Relaxed structures: In2Al4P3Sb3

The amount of Si in In2Al4P3Sb3 was varied, by putting it in place of one Al atom (site 2 of 4) in cells of 48 and 12 atoms. In each cell the atoms and the lattice relaxed.

In2Al4P3Sb3 (P3m1), relaxed in LDA (ABINIT):
{"group": "P3m1", "cell": {"a": 4.159, "c": 20.462}, "sites": [["Al", "1a", 0, 0, 0.1517], ["Al", "1b", "1/3", "2/3", 0.0056], ["Al", "1c", "2/3", "1/3", 0.3277], ["Al", "1c", "2/3", "1/3", 0.8592], ["In", "1a", 0, 0, 0.6773], ["In", "1b", "1/3", "2/3", 0.4818], ["P", "1b", "1/3", "2/3", 0.1207], ["P", "1c", "2/3", "1/3", 0.4421], ["P", "1c", "2/3", "1/3", 0.974], ["Sb", "1a", 0, 0, 0.2805], ["Sb", "1a", 0, 0, 0.8117], ["Sb", "1b", "1/3", "2/3", 0.6176]]}

In2Al4P3Sb3 (P3m1), relaxed in rSCAN (GPAW):
{"group": "P3m1", "cell": {"a": 4.204, "c": 20.687}, "sites": [["Al", "1a", 0, 0, 0.1524], ["Al", "1b", "1/3", "2/3", 0.0058], ["Al", "1c", "2/3", "1/3", 0.3278], ["Al", "1c", "2/3", "1/3", 0.8587], ["In", "1a", 0, 0, 0.6767], ["In", "1b", "1/3", "2/3", 0.4825], ["P", "1b", "1/3", "2/3", 0.1203], ["P", "1c", "2/3", "1/3", 0.4418], ["P", "1c", "2/3", "1/3", 0.9734], ["Sb", "1a", 0, 0, 0.2808], ["Sb", "1a", 0, 0, 0.8117], ["Sb", "1b", "1/3", "2/3", 0.6181]]}

In2Al4P3Sb3 (P3m1), relaxed in SCAN+rVV10 (VASP):
{"group": "P3m1", "cell": {"a": 4.191, "c": 20.649}, "sites": [["Al", "1a", 0, 0, 0.1518], ["Al", "1b", "1/3", "2/3", 0.0052], ["Al", "1c", "2/3", "1/3", 0.3284], ["Al", "1c", "2/3", "1/3", 0.8586], ["In", "1a", 0, 0, 0.6772], ["In", "1b", "1/3", "2/3", 0.4831], ["P", "1b", "1/3", "2/3", 0.1199], ["P", "1c", "2/3", "1/3", 0.4427], ["P", "1c", "2/3", "1/3", 0.9729], ["Sb", "1a", 0, 0, 0.2807], ["Sb", "1a", 0, 0, 0.8112], ["Sb", "1b", "1/3", "2/3", 0.6185]]}

Si substituting for Al (site 2 of 4) in In2Al4P3Sb3 (P3m1), 6.25% Si, relaxed in r2SCAN (our DFT code):
{"group": "P3m1", "cell": {"a": 8.437, "c": 20.62}, "sites": [["Al", "1a", 0, 0, 0.3264], ["Al", "1b", "1/3", "2/3", 0.0063], ["Al", "1c", "2/3", "1/3", 0.1507], ["Al", "3d", 0.0008, 0.5004, 0.3269], ["Al", "3d", 0.167, 0.334, 0.1506], ["Al", "3d", 0.3358, 0.1679, 0.0051], ["Al", "3d", 0.5027, 0.0053, 0.862], ["In", "1b", "1/3", "2/3", 0.4835], ["In", "1c", "2/3", "1/3", 0.676], ["In", "3d", 0.1643, 0.3286, 0.6772], ["In", "3d", 0.3332, 0.1666, 0.4804], ["P", "1a", 0, 0, 0.441], ["P", "1a", 0, 0, 0.9706], ["P", "1b", "1/3", "2/3", 0.1207], ["P", "3d", 0.0001, 0.5001, 0.9754], ["P", "3d", 0.0011, 0.5006, 0.4418], ["P", "3d", 0.3315, 0.1658, 0.1197], ["Sb", "1b", "1/3", "2/3", 0.6218], ["Sb", "1c", "2/3", "1/3", 0.2803], ["Sb", "1c", "2/3", "1/3", 0.8116], ["Sb", "3d", 0.1658, 0.3316, 0.8143], ["Sb", "3d", 0.1667, 0.3333, 0.2798], ["Sb", "3d", 0.3338, 0.1669, 0.6174], ["Si", "1a", 0, 0, 0.8598]]}

Si substituting for Al (site 2 of 4) in In2Al4P3Sb3 (P3m1), 6.25% Si, relaxed in PBEsol (our DFT code):
{"group": "P3m1", "cell": {"a": 8.405, "c": 20.518}, "sites": [["Al", "1a", 0, 0, 0.3262], ["Al", "1b", "1/3", "2/3", 0.006], ["Al", "1c", "2/3", "1/3", 0.1499], ["Al", "3d", 0.0009, 0.5005, 0.3268], ["Al", "3d", 0.167, 0.3339, 0.1498], ["Al", "3d", 0.3355, 0.1678, 0.0047], ["Al", "3d", 0.5028, 0.0055, 0.8624], ["In", "1b", "1/3", "2/3", 0.4841], ["In", "1c", "2/3", "1/3", 0.6761], ["In", "3d", 0.1638, 0.3277, 0.6773], ["In", "3d", 0.3333, 0.1666, 0.4801], ["P", "1a", 0, 0, 0.4413], ["P", "1a", 0, 0, 0.9711], ["P", "1b", "1/3", "2/3", 0.121], ["P", "3d", 0.0002, 0.5001, 0.9763], ["P", "3d", 0.0015, 0.5008, 0.4421], ["P", "3d", 0.3314, 0.1657, 0.1199], ["Sb", "1b", "1/3", "2/3", 0.6224], ["Sb", "1c", "2/3", "1/3", 0.2799], ["Sb", "1c", "2/3", "1/3", 0.8114], ["Sb", "3d", 0.1658, 0.3316, 0.8143], ["Sb", "3d", 0.1667, 0.3333, 0.2794], ["Sb", "3d", 0.3341, 0.167, 0.617], ["Si", "1a", 0, 0, 0.8599]]}

Si substituting for Al (site 2 of 4) in In2Al4P3Sb3 (P3m1), 6.25% Si, relaxed in SCAN+rVV10 (VASP):
{"group": "P3m1", "cell": {"a": 8.395, "c": 20.514}, "sites": [["Al", "1a", 0, 0, 0.3265], ["Al", "1b", "1/3", "2/3", 0.006], ["Al", "1c", "2/3", "1/3", 0.1508], ["Al", "3d", 0.001, 0.5005, 0.3277], ["Al", "3d", 0.167, 0.3341, 0.1505], ["Al", "3d", 0.3355, 0.1677, 0.0048], ["Al", "3d", 0.5026, 0.0052, 0.8614], ["In", "1b", "1/3", "2/3", 0.4853], ["In", "1c", "2/3", "1/3", 0.6755], ["In", "3d", 0.1634, 0.3268, 0.6767], ["In", "3d", 0.333, 0.1665, 0.4802], ["P", "1a", 0, 0, 0.4409], ["P", "1a", 0, 0, 0.9714], ["P", "1b", "1/3", "2/3", 0.1206], ["P", "3d", 0.0003, 0.5001, 0.9753], ["P", "3d", 0.0021, 0.5011, 0.4427], ["P", "3d", 0.3321, 0.166, 0.1198], ["Sb", "1b", "1/3", "2/3", 0.6232], ["Sb", "1c", "2/3", "1/3", 0.2807], ["Sb", "1c", "2/3", "1/3", 0.8106], ["Sb", "3d", 0.1654, 0.3309, 0.8135], ["Sb", "3d", 0.1668, 0.3336, 0.2799], ["Sb", "3d", 0.3343, 0.1672, 0.6169], ["Si", "1a", 0, 0, 0.8604]]}

Si substituting for Al (site 2 of 4) in In2Al4P3Sb3 (P3m1), 6.25% Si, relaxed in HSE06 (our DFT code):
{"group": "P3m1", "cell": {"a": 8.42, "c": 20.596}, "sites": [["Al", "1a", 0, 0, 0.3267], ["Al", "1b", "1/3", "2/3", 0.0062], ["Al", "1c", "2/3", "1/3", 0.1498], ["Al", "3d", 0.0003, 0.5001, 0.3268], ["Al", "3d", 0.1666, 0.3333, 0.1506], ["Al", "3d", 0.3351, 0.1675, 0.0044], ["Al", "3d", 0.5024, 0.0048, 0.8618], ["In", "1b", "1/3", "2/3", 0.4836], ["In", "1c", "2/3", "1/3", 0.6763], ["In", "3d", 0.1647, 0.3293, 0.6775], ["In", "3d", 0.3334, 0.1667, 0.4811], ["P", "1a", 0, 0, 0.4415], ["P", "1a", 0, 0, 0.9702], ["P", "1b", "1/3", "2/3", 0.1207], ["P", "3d", 0.0001, 0.5, 0.9754], ["P", "3d", 0.0009, 0.5004, 0.4419], ["P", "3d", 0.3314, 0.1657, 0.1193], ["Sb", "1b", "1/3", "2/3", 0.6216], ["Sb", "1c", "2/3", "1/3", 0.2796], ["Sb", "1c", "2/3", "1/3", 0.8117], ["Sb", "3d", 0.1659, 0.3318, 0.8144], ["Sb", "3d", 0.1666, 0.3332, 0.2799], ["Sb", "3d", 0.3336, 0.1668, 0.6179], ["Si", "1a", 0, 0, 0.8593]]}

Si substituting for Al (site 2 of 4) in In2Al4P3Sb3 (P3m1), 6.25% Si, relaxed in LDA (CP2K):
{"group": "P3m1", "cell": {"a": 8.345, "c": 20.354}, "sites": [["Al", "1a", 0, 0, 0.3262], ["Al", "1b", "1/3", "2/3", 0.0061], ["Al", "1c", "2/3", "1/3", 0.1504], ["Al", "3d", 0.0008, 0.5004, 0.3266], ["Al", "3d", 0.1669, 0.3339, 0.1505], ["Al", "3d", 0.3357, 0.1678, 0.0047], ["Al", "3d", 0.5027, 0.0054, 0.8617], ["In", "1b", "1/3", "2/3", 0.4842], ["In", "1c", "2/3", "1/3", 0.6761], ["In", "3d", 0.164, 0.3279, 0.6771], ["In", "3d", 0.3333, 0.1666, 0.4805], ["P", "1a", 0, 0, 0.4412], ["P", "1a", 0, 0, 0.9709], ["P", "1b", "1/3", "2/3", 0.1211], ["P", "3d", 0.0003, 0.5001, 0.9757], ["P", "3d", 0.0014, 0.5007, 0.442], ["P", "3d", 0.3314, 0.1657, 0.1199], ["Sb", "1b", "1/3", "2/3", 0.6224], ["Sb", "1c", "2/3", "1/3", 0.2803], ["Sb", "1c", "2/3", "1/3", 0.8116], ["Sb", "3d", 0.166, 0.332, 0.8141], ["Sb", "3d", 0.1666, 0.3333, 0.2799], ["Sb", "3d", 0.3342, 0.1671, 0.6173], ["Si", "1a", 0, 0, 0.8595]]}

Si substituting for Al (site 2 of 4) in In2Al4P3Sb3 (P3m1), 25% Si, relaxed in r2SCAN (our DFT code):
12
Lattice="2.1242 -3.6792 0 -4.2484 0 0 0 0 -20.2091" pbc="T T T"
Al 0 0 -20.182
P -2.124 -1.226 -19.656
Si -2.124 -1.226 -17.416
Sb 0 -2.453 -16.599
In 0 -2.453 -13.766
Sb 0 0 -12.586
In 0 0 -9.749
P -2.124 -1.226 -8.951
Al -2.124 -1.226 -6.579
Sb 0 -2.453 -5.63
Al 0 -2.453 -2.957
P 0 0 -2.341

Si substituting for Al (site 2 of 4) in In2Al4P3Sb3 (P3m1), 25% Si, relaxed in PBEsol (our DFT code):
12
Lattice="2.1161 -3.6652 0 -4.2322 0 0 0 0 -20.0873" pbc="T T T"
Al 0 0 -20.047
P -2.116 -1.222 -19.57
Si -2.116 -1.222 -17.335
Sb 0 -2.443 -16.505
In 0 -2.443 -13.687
Sb 0 0 -12.509
In 0 0 -9.685
P -2.116 -1.222 -8.9
Al -2.116 -1.222 -6.53
Sb 0 -2.443 -5.582
Al 0 -2.443 -2.913
P 0 0 -2.326

Si substituting for Al (site 2 of 4) in In2Al4P3Sb3 (P3m1), 25% Si, relaxed in LDA (ABINIT):
12
Lattice="2.0969 -3.6319 0 -4.1937 0 0 0 0 -19.9561" pbc="T T T"
Al 0 0 -19.935
P -2.097 -1.211 -19.438
Si -2.097 -1.211 -17.215
Sb 0 -2.421 -16.37
In 0 -2.421 -13.582
Sb 0 0 -12.419
In 0 0 -9.622
P -2.097 -1.211 -8.843
Al -2.097 -1.211 -6.493
Sb 0 -2.421 -5.554
Al 0 -2.421 -2.909
P 0 0 -2.324

Si substituting for Al (site 2 of 4) in In2Al4P3Sb3 (P3m1), 25% Si, relaxed in rSCAN (GPAW):
12
Lattice="2.121 -3.6737 0 -4.242 0 0 0 0 -20.1792" pbc="T T T"
Al 0 0 -20.155
P -2.121 -1.225 -19.627
Si -2.121 -1.225 -17.387
Sb 0 -2.449 -16.57
In 0 -2.449 -13.742
Sb 0 0 -12.568
In 0 0 -9.735
P -2.121 -1.225 -8.938
Al -2.121 -1.225 -6.57
Sb 0 -2.449 -5.624
Al 0 -2.449 -2.955
P 0 0 -2.34

Si substituting for Al (site 2 of 4) in In2Al4P3Sb3 (P3m1), 25% Si, relaxed in SCAN+rVV10 (VASP):
12
Lattice="2.1138 -3.6611 0 -4.2275 0 0 0 0 -20.1216" pbc="T T T"
Al 0 0 -20.084
P -2.114 -1.22 -19.569
Si -2.114 -1.22 -17.339
Sb 0 -2.441 -16.511
In 0 -2.441 -13.709
Sb 0 0 -12.54
In 0 0 -9.726
P -2.114 -1.22 -8.929
Al -2.114 -1.22 -6.561
Sb 0 -2.441 -5.599
Al 0 -2.441 -2.929
P 0 0 -2.325

Si substituting for Al (site 2 of 4) in In2Al4P3Sb3 (P3m1), 25% Si, relaxed in HSE06 (VASP):
12
Lattice="2.122 -3.6755 0 -4.2441 0 0 0 0 -20.1454" pbc="T T T"
Al 0 0 -20.109
P -2.122 -1.225 -19.59
Si -2.122 -1.225 -17.352
Sb 0 -2.45 -16.55
In 0 -2.45 -13.722
Sb 0 0 -12.554
In 0 0 -9.715
P -2.122 -1.225 -8.934
Al -2.122 -1.225 -6.564
Sb 0 -2.45 -5.615
Al 0 -2.45 -2.946
P 0 0 -2.329
